Co4Pb2O9F2 (C2/m)

The starting structure is that of Pb2Ti4O9F2 (C2/m), with Ti replaced by Co.

Method
VASP relaxed the atoms and the lattice in PBE+U, with PBE PAW potentials (O, F, Co, Pb_d), a 520 eV cutoff, Gaussian smearing of 0.05 eV, U = 3.32 eV on Co d and 6×6×6 k-points along the computed cell's own vectors. r2SCAN was run once at that geometry, with no U, from the same starting spins. The spins are collinear and spin–orbit coupling is left out, so no moment has an orbital part. An atom's moment is the part within a sphere round it, so the atoms' moments needn't add up to the cell's. In a test, such moments on V to Ni lay typically 0.2 to 0.4 μB from measured ordered moments. In a test, a search of spin orders like the one below ended with antiparallel spins for three in four known antiferromagnets, and with parallel ones for seven in eight ferromagnets.

Computing times, on virtual CPUs of a shared Intel Xeon server
Method | k-points | Work | Runs | Total CPU time
PBE+U (VASP) | 6×6×6 | 1 cell of 17 atoms, relaxed | 18 | 54 h
r2SCAN (VASP) | 6×6×6 | 1 cell of 17 atoms, fixed geometry | 1 | 3.2 h
A total includes any relaxation, mostly from another method's geometry, and further runs for band edges, spin states, other properties or references, whose cells and meshes can differ.

In a metal, r2SCAN tends to overstate moments. The PBE+U formation energy is against the pure elements, each relaxed by the same method but with no U on Co. It includes the fitted corrections of Wang et al. (2021) that the Materials Project uses: −0.687 eV for each O, −0.462 eV for each F and −1.638 eV for each Co. In a test on known compounds, such values lay typically 0.05 eV per atom from measured enthalpies, and over 0.18 in one case of ten. It doesn't show whether the crystal is stable against other compounds.

Structure
The crystal is monoclinic (C2/m). Its 17-atom cell in POSCAR format:
Co4Pb2O9F2
1.0
0 -3.8698 0
-7.1738 1.9349 0.1095
-0.1563 1.9349 -7.177
O F Co Pb
9 2 4 2
Direct
0.2026 0.1539 0.2513
0.7974 0.8461 0.7487
0.8497 0.2736 0.4259
0.1503 0.7264 0.5741
0.5 0 0
0.4341 0.5327 0.3355
0.5659 0.4673 0.6645
0.6224 0.8826 0.3622
0.3776 0.1174 0.6378
0.7105 0.3671 0.0539
0.2895 0.6329 0.9461
0.6677 0.1004 0.235
0.3323 0.8996 0.765
0.6197 0.6974 0.542
0.3803 0.3026 0.458
0.0765 0.3205 0.8324
0.9235 0.6795 0.1676

Spin moments in μB, in the same order of atoms:
PBE+U: 0.10 0.10 −0.03 −0.03 0.42 0.01 0.01 0.42 0.42 0.05 0.05 2.52 2.52 1.47 1.47 0.04 0.04
r2SCAN: 0.17 0.17 0.05 0.05 0.47 0.03 0.03 0.49 0.49 0.04 0.04 2.41 2.41 1.36 1.36 0.03 0.03

Results
Property | Method and value
Net spin moment of the 17-atom cell | PBE+U gives 9.93 μB, r2SCAN gives 10.02 μB
Formation energy | PBE+U gives −1.304 eV/atom
Volume | PBE+U gives 11.72 Å³ per atom

In PBE+U the state given has parallel spins, and no gap or one of under 0.1 eV. Its spins started with sizes of 4 μB on Co. The crystal was first relaxed from a start with parallel spins, and two other patterns of signs were then tried at that geometry. The first state is the one given. The nearest other had antiparallel spins that cancel, and lay 36 meV per atom of Co above it. An order that wasn't tried may lie lower. The same was done from low starting moments on Co, which ended 9 meV per atom higher, with up to 1.8 μB on Co. The relaxation kept the symmetry of the atoms and their starting spins. Any distortions of under 0.02 Å were then averaged out.